Relaxed structures: MgZrF6

In MgZrF6, every Zr atom was replaced by Ti, Sn or Pb. Each began in the structure of MgZrF6, and the atoms and the lattice relaxed within its symmetry.

MgZrF6 (Fm-3m), relaxed in LDA (Quantum ESPRESSO):
{"group": "Fm-3m", "cell": {"a": 7.876}, "sites": [["F", "24e", 0, 0, 0.2472], ["Mg", "4a", 0, 0, 0], ["Zr", "4b", 0, 0, 0.5]]}

MgZrF6 (Fm-3m), relaxed in mBEEF (VASP):
{"group": "Fm-3m", "cell": {"a": 7.971}, "sites": [["F", "24e", 0, 0, 0.2476], ["Mg", "4a", 0, 0, 0], ["Zr", "4b", 0, 0, 0.5]]}

MgTiF6 (Fm-3m), relaxed in mBEEF (VASP):
{"group": "Fm-3m", "cell": {"a": 7.68}, "sites": [["F", "24e", 0, 0, 0.2569], ["Mg", "4a", 0, 0, 0], ["Ti", "4b", 0, 0, 0.5]]}

MgSnF6 (Fm-3m), relaxed in mBEEF (VASP):
{"group": "Fm-3m", "cell": {"a": 7.881}, "sites": [["F", "24e", 0, 0, 0.2499], ["Mg", "4a", 0, 0, 0], ["Sn", "4b", 0, 0, 0.5]]}

MgPbF6 (Fm-3m), unstable to distortion according to a learned potential, relaxed in HSE06 (VASP):
{"group": "Fm-3m", "cell": {"a": 8.083}, "sites": [["F", "24e", 0, 0, 0.2456], ["Mg", "4a", 0, 0, 0], ["Pb", "4b", 0, 0, 0.5]]}

MgPbF6 (Fm-3m), unstable to distortion according to a learned potential, relaxed in mBEEF (VASP):
{"group": "Fm-3m", "cell": {"a": 8.07}, "sites": [["F", "24e", 0, 0, 0.2445], ["Mg", "4a", 0, 0, 0], ["Pb", "4b", 0, 0, 0.5]]}

MgTiF6 (Fm-3m), held on the lattice of MgZrF6, relaxed in HSE06 (VASP):
{"group": "Fm-3m", "cell": {"a": 7.986}, "sites": [["F", "24e", 0, 0, 0.2626], ["Mg", "4a", 0, 0, 0], ["Ti", "4b", 0, 0, 0.5]]}

MgTiF6 (Fm-3m), held on the lattice of MgZrF6, relaxed in PBEsol (VASP):
{"group": "Fm-3m", "cell": {"a": 7.977}, "sites": [["F", "24e", 0, 0, 0.2618], ["Mg", "4a", 0, 0, 0], ["Ti", "4b", 0, 0, 0.5]]}

MgTiF6 (Fm-3m), held on the lattice of MgZrF6, relaxed in mBEEF (VASP):
{"group": "Fm-3m", "cell": {"a": 7.971}, "sites": [["F", "24e", 0, 0, 0.2615], ["Mg", "4a", 0, 0, 0], ["Ti", "4b", 0, 0, 0.5]]}
